Relaxed structures: HfTa3Nb2N6

One point defect at a time was put into HfTa3Nb2N6: Hf vacancy; Hf-on-Ta antisite (site 3 of 3); N interstitial. The perfect cell has 48 atoms. Its lattice was held, and the atoms relaxed.

A neutral Hf vacancy in HfTa3Nb2N6 (P3m1), 48-atom cell, relaxed in r2SCAN:
{"group": "P3m1", "cell": {"a": 5.964, "c": 16.767}, "sites": [["Hf", "3d", 0.5053, 0.0106, 0.2497], ["N", "1b", "1/3", "2/3", 0.0022], ["N", "1b", "1/3", "2/3", 0.1676], ["N", "1b", "1/3", "2/3", 0.3323], ["N", "1b", "1/3", "2/3", 0.4985], ["N", "1b", "1/3", "2/3", 0.6654], ["N", "1b", "1/3", "2/3", 0.8338], ["N", "3d", 0.3304, 0.1652, 0.4991], ["N", "3d", 0.3306, 0.1653, 0.0017], ["N", "3d", 0.3333, 0.1667, 0.8339], ["N", "3d", 0.3335, 0.1667, 0.6653], ["N", "3d", 0.3414, 0.1707, 0.1641], ["N", "3d", 0.3417, 0.1709, 0.3359], ["Nb", "1a", 0, 0, 0.9178], ["Nb", "1c", "2/3", "1/3", 0.7503], ["Nb", "3d", 0.0008, 0.5004, 0.9178], ["Nb", "3d", 0.1668, 0.3335, 0.7503], ["Ta", "1a", 0, 0, 0.5824], ["Ta", "1c", "2/3", "1/3", 0.0829], ["Ta", "1c", "2/3", "1/3", 0.417], ["Ta", "3d", 0.0008, 0.5004, 0.5823], ["Ta", "3d", 0.1654, 0.3307, 0.0874], ["Ta", "3d", 0.1654, 0.3307, 0.4123]]}

A neutral Hf vacancy in HfTa3Nb2N6 (P3m1), 48-atom cell, relaxed in PBEsol:
{"group": "P3m1", "cell": {"a": 5.944, "c": 16.59}, "sites": [["Hf", "3d", 0.5049, 0.0098, 0.2497], ["N", "1b", "1/3", "2/3", 0.0016], ["N", "1b", "1/3", "2/3", 0.1666], ["N", "1b", "1/3", "2/3", 0.3331], ["N", "1b", "1/3", "2/3", 0.4989], ["N", "1b", "1/3", "2/3", 0.6659], ["N", "1b", "1/3", "2/3", 0.8337], ["N", "3d", 0.3301, 0.165, 0.4997], ["N", "3d", 0.3302, 0.1651, 0.0009], ["N", "3d", 0.3333, 0.1666, 0.8339], ["N", "3d", 0.3335, 0.1667, 0.6658], ["N", "3d", 0.3405, 0.1702, 0.1635], ["N", "3d", 0.3408, 0.1704, 0.3364], ["Nb", "1a", 0, 0, 0.9173], ["Nb", "1c", "2/3", "1/3", 0.7505], ["Nb", "3d", 0.0007, 0.5003, 0.9174], ["Nb", "3d", 0.1668, 0.3336, 0.7505], ["Ta", "1a", 0, 0, 0.583], ["Ta", "1c", "2/3", "1/3", 0.0821], ["Ta", "1c", "2/3", "1/3", 0.4176], ["Ta", "3d", 0.0007, 0.5003, 0.5828], ["Ta", "3d", 0.1654, 0.3308, 0.0867], ["Ta", "3d", 0.1654, 0.3308, 0.4128]]}

A neutral Hf-on-Ta antisite (site 3 of 3) in HfTa3Nb2N6 (P3m1), 48-atom cell, relaxed in r2SCAN:
{"group": "P3m1", "cell": {"a": 5.964, "c": 16.767}, "sites": [["Hf", "1a", 0, 0, 0.0831], ["Hf", "1b", "1/3", "2/3", 0.2494], ["Hf", "3d", 0.3332, 0.1666, 0.2492], ["N", "1c", "2/3", "1/3", 0.0006], ["N", "1c", "2/3", "1/3", 0.1639], ["N", "1c", "2/3", "1/3", 0.3364], ["N", "1c", "2/3", "1/3", 0.5002], ["N", "1c", "2/3", "1/3", 0.6658], ["N", "1c", "2/3", "1/3", 0.8336], ["N", "3d", 0.1663, 0.3327, 0.8334], ["N", "3d", 0.1664, 0.3327, 0.3366], ["N", "3d", 0.1667, 0.3334, 0.6658], ["N", "3d", 0.1667, 0.3334, 0.5002], ["N", "3d", 0.1687, 0.3374, 0.1646], ["N", "3d", 0.1695, 0.3391, 0.9992], ["Nb", "1a", 0, 0, 0.7503], ["Nb", "1b", "1/3", "2/3", 0.9163], ["Nb", "3d", 0.3335, 0.1667, 0.9168], ["Nb", "3d", 0.5, 0.0001, 0.7504], ["Ta", "1a", 0, 0, 0.4164], ["Ta", "1b", "1/3", "2/3", 0.5837], ["Ta", "3d", 0.3333, 0.1667, 0.5837], ["Ta", "3d", 0.5, 0, 0.4162], ["Ta", "3d", 0.5002, 0.0004, 0.0839]]}

A neutral Hf-on-Ta antisite (site 3 of 3) in HfTa3Nb2N6 (P3m1), 48-atom cell, relaxed in PBEsol:
{"group": "P3m1", "cell": {"a": 5.944, "c": 16.59}, "sites": [["Hf", "1b", "1/3", "2/3", 0.0826], ["Hf", "1c", "2/3", "1/3", 0.2496], ["Hf", "3d", 0.1667, 0.3335, 0.2492], ["N", "1a", 0, 0, 0.1634], ["N", "1a", 0, 0, 0.3367], ["N", "1a", 0, 0, 0.5007], ["N", "1a", 0, 0, 0.6664], ["N", "1a", 0, 0, 0.8334], ["N", "1a", 0, 0, 0.9998], ["N", "3d", 0.0007, 0.5003, 0.3369], ["N", "3d", 0.0008, 0.5004, 0.8332], ["N", "3d", 0.5, 0.0001, 0.6663], ["N", "3d", 0.5001, 0.0001, 0.5007], ["N", "3d", 0.5021, 0.0042, 0.1642], ["N", "3d", 0.5029, 0.0059, 0.9985], ["Nb", "1b", "1/3", "2/3", 0.7504], ["Nb", "1c", "2/3", "1/3", 0.9158], ["Nb", "3d", 0.1666, 0.3332, 0.9165], ["Nb", "3d", 0.3332, 0.1666, 0.7505], ["Ta", "1b", "1/3", "2/3", 0.4168], ["Ta", "1c", "2/3", "1/3", 0.584], ["Ta", "3d", 0.1667, 0.3333, 0.5841], ["Ta", "3d", 0.3332, 0.1666, 0.0834], ["Ta", "3d", 0.3333, 0.1666, 0.4166]]}

A neutral N interstitial in HfTa3Nb2N6 (P3m1), 48-atom cell, relaxed in r2SCAN:
49
Lattice="2.9819 -5.1648 0 -5.9638 0 0 0 0 -16.7666" pbc="T T T"
Nb -3.053 -3.33 -15.493
Nb -1.655 -0.909 -15.493
Nb -0.042 -3.454 -15.387
Nb -4.58 -0.834 -15.395
N -2.685 -4.61 -13.997
N -1.522 -2.599 -14.002
N 1.459 -2.601 -14
N -0.363 -0.588 -13.997
N -3.012 -0.016 -14
Nb 1.537 -4.365 -12.606
Nb -3.004 -1.744 -12.615
Nb -1.386 -4.29 -12.509
Nb 0.01 -1.872 -12.509
N 1.52 -2.646 -11.157
N -2.943 -0.046 -11.157
N 0.005 -0.038 -11.176
N -1.512 -2.605 -11.131
Ta -2.984 -3.481 -9.792
Ta 0.003 -3.48 -9.779
Ta -4.471 -0.897 -9.8
Ta -1.49 -0.893 -9.792
N -1.499 -2.613 -8.4
N 1.484 -2.612 -8.401
N -2.991 -0.032 -8.401
N -0.007 -0.031 -8.403
Ta -1.511 -4.328 -7.003
Ta 1.472 -4.328 -7.002
Ta -3.001 -1.746 -7.001
Ta -0.019 -1.745 -7.003
N -1.518 -2.602 -5.674
N 1.465 -2.602 -5.674
N -3.008 -0.02 -5.674
N -0.027 -0.02 -5.675
Hf -3.017 -3.46 -4.225
Hf -0.036 -3.457 -4.227
Hf -4.508 -0.875 -4.225
Hf -1.524 -0.875 -4.225
N -1.545 -2.586 -2.785
N 1.435 -2.588 -2.783
N -3.035 -0.002 -2.783
N -0.057 -0.002 -2.779
Ta -3.049 -1.718 -1.462
Ta -1.557 -4.305 -1.449
Ta 1.426 -4.301 -1.442
Ta -0.063 -1.716 -1.449
N -0.101 -5.151 -0.072
N 2.912 -5.16 -0.053
N -1.533 -2.593 -0.096
N 1.398 -2.554 -0.072

A neutral N interstitial in HfTa3Nb2N6 (P3m1), 48-atom cell, relaxed in PBEsol:
49
Lattice="2.9721 -5.1479 0 -5.9442 0 0 0 0 -16.5899" pbc="T T T"
Nb -3.046 -3.313 -15.334
Nb -1.656 -0.906 -15.334
Nb -0.047 -3.44 -15.218
Nb -4.571 -0.828 -15.224
N -1.518 -2.591 -13.854
N 1.455 -2.593 -13.851
N -3.001 -0.016 -13.851
N -2.674 -4.591 -13.848
N -0.363 -0.589 -13.848
Nb 1.539 -4.355 -12.477
Nb -2.989 -1.741 -12.488
Nb -1.373 -4.276 -12.372
Nb 0.014 -1.873 -12.372
N 0.01 -0.041 -11.064
N -1.51 -2.595 -11.018
N 1.522 -2.642 -11.045
N -2.926 -0.05 -11.045
Ta -2.972 -3.472 -9.692
Ta 0.004 -3.47 -9.681
Ta -4.454 -0.895 -9.704
Ta -1.481 -0.891 -9.692
N -1.493 -2.605 -8.316
N 1.481 -2.603 -8.318
N -2.98 -0.034 -8.318
N -0.004 -0.033 -8.32
Ta -1.505 -4.314 -6.934
Ta 1.468 -4.314 -6.933
Ta -2.991 -1.74 -6.931
Ta -0.019 -1.74 -6.934
N -1.513 -2.593 -5.616
N 1.46 -2.593 -5.616
N -2.999 -0.02 -5.616
N -0.027 -0.02 -5.616
Hf -3.009 -3.447 -4.18
Hf -0.038 -3.445 -4.182
Hf -4.495 -0.872 -4.18
Hf -1.522 -0.871 -4.18
N -1.542 -2.577 -2.753
N 1.429 -2.58 -2.749
N -3.026 0 -2.749
N -0.059 -0.001 -2.747
Ta -1.555 -4.29 -1.429
Ta 1.419 -4.286 -1.418
Ta -3.041 -1.711 -1.441
Ta -0.065 -1.709 -1.429
N -0.109 -5.13 -0.063
N -1.525 -2.586 -0.089
N 1.386 -2.541 -0.063
N 2.898 -5.14 -0.044
